Relaxed structures from a DFT study of Sb on Zn's site in ZnInGaO4 (R3m); ordered model

They can include metastable forms, forms that only their symmetry keeps from distorting, and reference structures, such as a clean host or a free molecule. Many lattices were held, and may come from another functional.

A supercell with the defect (9 Ga, 9 In, 36 O, 1 Sb and 8 Zn atoms, charge +1), relaxed in r2SCAN:
63
Lattice="-4.9757 -8.6182 0 -9.9514 0 0 3.3171 -3.8303 -8.603" pbc="T T T"
Zn -1.642 -6.688 -8.593
O -1.647 -10.664 -8.114
O -8.276 -10.52 -8.056
O -3.298 -7.692 -8.06
O -0.016 -7.706 -8.054
O -4.988 -10.523 -8.045
O -6.636 -7.624 -8.048
O -4.77 -4.813 -7.985
O -1.662 -4.784 -8.027
O 1.412 -4.848 -7.955
O -6.644 -3.907 -6.254
Ga -8.29 -10.524 -6.083
Ga -4.98 -10.524 -6.079
O -9.983 -9.612 -6.142
O -6.636 -9.56 -6.084
O -3.279 -9.61 -6.138
Ga -9.966 -7.685 -6.077
Ga -3.289 -7.674 -6.097
Ga -6.64 -7.646 -6.081
O -8.315 -6.726 -6.078
O -4.958 -6.712 -6.078
O -1.647 -6.694 -6.118
Ga -1.657 -4.779 -6.055
Ga -11.604 -10.579 -6.044
Ga -8.378 -4.825 -5.991
Ga -4.904 -4.806 -6.011
O -3.292 -3.805 -6.037
O -0.03 -3.802 -6.011
O -3.282 -7.659 -4.163
O -9.957 -7.675 -4.128
O -6.646 -7.624 -4.141
O -8.268 -4.763 -4.091
O -1.66 -4.787 -4.099
O -4.999 -4.73 -4.113
O -6.617 -1.978 -4.132
O -3.336 -1.894 -4.131
O 0.014 -1.886 -4.129
In -13.235 -9.57 -3.129
In -6.646 -9.553 -3.135
In -11.6 -6.692 -3.057
In -4.963 -6.653 -3.143
In -9.944 -9.572 -3.046
In -8.296 -6.695 -3.049
In -9.955 -3.806 -3.045
In -6.633 -3.823 -2.951
In -3.303 -3.803 -3.037
O -4.949 -8.532 -2.111
O -11.611 -8.617 -2.011
O -8.273 -8.604 -2
O -6.617 -5.754 -1.982
O -9.94 -5.728 -1.986
O -3.323 -5.739 -2.009
O -4.958 -2.851 -1.964
O -8.299 -2.827 -1.975
O -1.648 -2.819 -1.991
Zn -11.507 -8.567 -0.056
Zn -8.392 -8.573 -0.05
Zn -13.237 -5.751 -0.05
Zn -6.656 -5.757 -0.025
Zn -9.946 -5.708 -0.018
Zn -8.257 -2.913 -0.011
Zn -1.706 -2.92 -0.023
Sb -9.969 -0.216 -0.016

A supercell with the defect (25 Ga, 25 In, 100 O, 1 Sb and 24 Zn atoms, charge +1), relaxed in r2SCAN:
175
Lattice="-8.2929 -4.7879 8.603 0 9.5758 8.603 -8.2929 4.7879 -8.603" pbc="T T T"
O -8.294 4.72 -6.242
Ga -10.03 3.794 -5.994
Ga -6.557 3.794 -5.994
Ga -8.294 6.671 -6.023
O -9.93 3.843 -4.093
O -6.657 3.843 -4.093
O -8.293 6.65 -4.111
In -13.268 1.92 -3.05
In -3.319 1.92 -3.05
In -8.293 10.529 -3.053
In -9.954 1.906 -3.03
In -6.633 1.906 -3.03
In -11.62 4.798 -3.043
In -8.294 4.781 -2.954
In -4.967 4.798 -3.043
In -9.953 7.658 -3.023
In -6.634 7.658 -3.023
O -11.61 2.878 -1.983
O -8.293 2.858 -1.962
O -4.977 2.878 -1.983
O -9.964 5.749 -1.963
O -6.623 5.749 -1.963
O -8.294 8.618 -1.979
Zn -9.929 0.012 -0.012
Zn -6.658 0.012 -0.012
Zn -14.886 2.878 -0.037
Zn -11.596 2.886 -0.009
Zn -8.293 2.877 0.013
Zn -4.991 2.886 -0.009
Zn -1.701 2.878 -0.038
Zn -9.957 5.752 0.013
Zn -6.63 5.752 0.013
Zn -8.294 8.625 0.003
Sb -8.294 14.166 -0.013
O -13.257 1.909 0.557
O -9.953 1.92 0.561
O -6.634 1.92 0.561
O -3.33 1.909 0.557
O -11.616 4.791 0.558
O -8.293 4.795 0.556
O -4.971 4.791 0.558
O -9.952 7.67 0.556
O -6.635 7.67 0.556
O -8.294 10.56 0.557
Ga -11.587 -0.955 2.537
Ga -5 -0.955 2.537
Ga -8.293 -0.946 2.514
O -9.944 0.012 2.517
O -6.643 0.012 2.517
Ga -13.263 1.917 2.537
Ga -9.952 1.923 2.534
Ga -6.634 1.923 2.535
Ga -3.323 1.918 2.537
O -14.957 2.84 2.463
O -1.63 2.84 2.463
O -11.615 2.877 2.515
O -8.293 2.879 2.512
O -4.972 2.877 2.515
Ga -14.937 4.772 2.522
Ga -11.614 4.791 2.53
Ga -8.293 4.795 2.531
Ga -4.972 4.791 2.53
Ga -1.65 4.772 2.522
O -13.283 5.731 2.501
O -9.955 5.749 2.506
O -6.631 5.749 2.506
O -3.303 5.731 2.501
Ga -13.272 7.647 2.51
Ga -3.314 7.648 2.51
Ga -9.953 7.663 2.529
Ga -6.634 7.663 2.529
O -11.618 8.609 2.51
O -8.293 8.624 2.505
O -4.969 8.609 2.51
Ga -11.622 10.519 2.531
Ga -8.293 10.531 2.544
Ga -4.965 10.519 2.531
O -9.959 11.47 2.533
O -6.628 11.47 2.532
O -13.233 0.015 2.577
O -3.354 0.015 2.578
O -11.6 -0.959 4.493
O -4.987 -0.959 4.494
O -8.293 -0.918 4.469
O -13.285 1.935 4.49
O -9.956 1.925 4.485
O -6.631 1.925 4.485
O -3.302 1.935 4.49
O -14.934 4.765 4.475
O -11.613 4.795 4.481
O -8.293 4.797 4.479
O -4.974 4.795 4.481
O -1.653 4.766 4.475
O -13.252 7.64 4.463
O -3.335 7.64 4.463
O -9.949 7.665 4.479
O -6.638 7.665 4.479
O -11.613 10.533 4.485
O -8.293 10.538 4.496
O -4.974 10.533 4.485
In -8.293 -2.826 5.446
In -14.906 8.614 5.45
In -11.606 8.614 5.548
In -4.981 8.614 5.548
In -1.681 8.614 5.45
In -9.953 0.014 5.563
In -6.634 0.014 5.563
In -11.611 2.882 5.556
In -8.293 2.882 5.55
In -4.976 2.882 5.556
In -13.27 5.74 5.555
In -3.317 5.741 5.555
In -9.953 5.751 5.554
In -6.634 5.751 5.554
In -8.293 8.618 5.558
O -9.938 -1.92 6.606
O -6.649 -1.921 6.607
O -11.611 0.966 6.621
O -8.293 0.967 6.619
O -4.976 0.966 6.621
O -13.27 3.837 6.624
O -9.952 3.837 6.612
O -6.635 3.837 6.612
O -3.317 3.837 6.624
O -14.933 6.727 6.604
O -11.615 6.708 6.619
O -8.293 6.706 6.614
O -4.972 6.708 6.619
O -1.654 6.727 6.604
O -13.285 9.57 6.597
O -9.956 9.572 6.622
O -6.631 9.572 6.622
O -3.302 9.57 6.597
Zn -11.605 0.95 8.593
Zn -8.293 0.953 8.586
Zn -4.982 0.95 8.593
Zn -13.258 3.812 8.593
Zn -9.949 3.829 8.577
Zn -6.638 3.829 8.577
Zn -3.329 3.812 8.593
Zn -14.888 6.641 8.574
Zn -1.7 6.641 8.574
Zn -11.605 6.704 8.591
Zn -8.293 6.704 8.579
Zn -4.982 6.704 8.591
Zn -13.141 9.603 8.551
Zn -3.446 9.603 8.551
O -8.293 -2.985 9.101
O -9.945 -0.022 9.15
O -6.642 -0.022 9.15
O -8.293 2.869 9.148
O -11.598 2.864 9.152
O -4.989 2.863 9.152
O -13.251 5.723 9.159
O -9.945 5.74 9.151
O -6.642 5.74 9.151
O -3.336 5.723 9.159
O -14.704 8.567 9.237
O -11.565 8.615 9.167
O -8.293 8.612 9.155
O -5.022 8.615 9.167
O -1.884 8.567 9.237
O -8.293 0.947 11.097
Ga -8.293 2.865 11.105
O -9.952 3.827 11.126
O -6.635 3.827 11.126
Ga -9.956 5.749 11.105
Ga -6.631 5.749 11.105
O -11.616 6.71 11.099
O -8.293 6.712 11.13
O -4.971 6.71 11.099
O -8.293 2.852 13.06
O -9.976 5.759 13.05
O -6.611 5.759 13.05
O -8.293 4.85 15.076

A supercell with the defect (9 Ga, 9 In, 36 O, 1 Sb and 8 Zn atoms, charge +1), relaxed in HSE06:
63
Lattice="-4.9688 -8.6062 0 -9.9376 0 0 3.3125 -3.825 -8.6122" pbc="T T T"
O -1.649 -10.679 -8.131
O -8.269 -10.512 -8.058
O -3.297 -7.692 -8.062
O -0.019 -7.704 -8.057
O -4.986 -10.514 -8.047
O -6.632 -7.619 -8.049
O -4.774 -4.805 -7.987
O -1.665 -4.785 -8.032
O 1.41 -4.841 -7.951
O -6.637 -3.904 -6.256
Ga -8.283 -10.517 -6.087
Ga -4.978 -10.517 -6.082
O -9.977 -9.608 -6.144
O -6.631 -9.554 -6.086
O -3.275 -9.608 -6.142
Ga -9.956 -7.681 -6.083
Ga -3.288 -7.671 -6.101
Ga -6.635 -7.643 -6.084
O -8.309 -6.723 -6.078
O -4.954 -6.71 -6.083
O -1.649 -6.691 -6.117
Ga -1.659 -4.779 -6.061
Ga -11.592 -10.572 -6.038
Ga -8.372 -4.824 -5.994
Ga -4.901 -4.808 -6.016
O -3.291 -3.807 -6.037
O -0.037 -3.802 -6.012
O -3.283 -7.658 -4.167
O -9.946 -7.673 -4.133
O -6.64 -7.621 -4.144
O -8.263 -4.763 -4.098
O -1.66 -4.786 -4.102
O -4.994 -4.736 -4.12
O -6.615 -1.978 -4.131
O -3.333 -1.896 -4.133
O 0.011 -1.888 -4.13
In -13.224 -9.562 -3.127
In -9.933 -9.565 -3.055
In -6.639 -9.544 -3.137
In -11.587 -6.69 -3.071
In -8.288 -6.693 -3.06
In -4.96 -6.653 -3.146
In -9.945 -3.807 -3.053
In -6.627 -3.825 -2.966
In -3.302 -3.805 -3.05
O -4.946 -8.523 -2.113
O -11.596 -8.609 -2.025
O -8.267 -8.597 -2.013
O -9.93 -5.727 -2.003
O -6.615 -5.749 -1.998
O -3.319 -5.735 -2.025
O -4.955 -2.856 -1.982
O -8.29 -2.834 -1.988
O -1.651 -2.823 -2.004
Zn -11.498 -8.563 -0.062
Zn -8.382 -8.569 -0.054
Zn -3.287 -5.754 -0.058
Zn -6.649 -5.76 -0.034
Zn -9.937 -5.707 -0.025
Zn -8.25 -2.914 -0.015
Zn -4.957 -2.864 0.001
Zn -1.707 -2.916 -0.027
Sb -9.959 -0.228 -0.013

A supercell with the defect (9 Ga, 9 In, 36 O, 1 Sb and 8 Zn atoms, charge +1), relaxed in PBEsol:
63
Lattice="-4.9748 -8.6167 0 -9.9497 0 0 3.3166 -3.8296 -8.5971" pbc="T T T"
Zn -1.647 -6.701 -8.59
O -8.287 -10.535 -8.055
O -3.316 -7.676 -8.053
O -4.978 -10.54 -8.044
O -1.644 -10.5 -8.047
O -6.638 -7.655 -8.045
O -0.009 -7.687 -8.043
O 1.489 -4.874 -7.983
O -4.866 -4.824 -8.018
O -1.672 -4.792 -8.037
O -6.651 -3.864 -6.257
Ga -8.294 -10.539 -6.079
Ga -4.981 -10.544 -6.077
O -9.957 -9.594 -6.101
O -6.638 -9.582 -6.085
O -3.306 -9.595 -6.093
Ga -9.957 -7.677 -6.065
Ga -6.643 -7.666 -6.078
Ga -3.304 -7.667 -6.089
O -8.305 -6.727 -6.073
O -4.974 -6.709 -6.079
O -1.651 -6.705 -6.116
Ga -1.664 -4.794 -6.06
O -3.314 -3.831 -6.078
O -0.021 -3.834 -6.058
Ga -11.602 -10.523 -6.018
Ga -8.36 -4.832 -5.986
Ga -4.934 -4.809 -6.012
O -3.291 -7.656 -4.153
O -9.954 -7.675 -4.114
O -6.647 -7.649 -4.136
O -8.263 -4.775 -4.089
O -1.665 -4.795 -4.108
O -5.009 -4.743 -4.113
O -6.611 -1.98 -4.116
O -3.338 -1.928 -4.126
O 0.006 -1.929 -4.133
In -13.238 -9.588 -3.138
In -6.65 -9.584 -3.138
In -11.601 -6.704 -3.052
In -4.969 -6.676 -3.144
In -9.941 -9.58 -3.035
In -8.293 -6.712 -3.042
In -9.955 -3.83 -3.041
In -3.309 -3.825 -3.033
In -6.634 -3.835 -2.948
O -4.951 -8.593 -2.121
O -11.618 -8.63 -2.009
O -8.266 -8.625 -1.994
O -6.614 -5.773 -1.983
O -3.329 -5.755 -2.009
O -9.941 -5.743 -1.983
O -4.96 -2.868 -1.962
O -8.303 -2.846 -1.981
O -1.649 -2.846 -1.992
Zn -11.538 -8.591 -0.054
Zn -13.217 -5.722 -0.053
Zn -8.372 -8.602 -0.041
Zn -9.947 -5.741 -0.017
Zn -6.673 -5.731 -0.028
Zn -8.281 -2.929 -0.025
Zn -1.689 -2.945 -0.035
Sb -9.987 -0.072 0
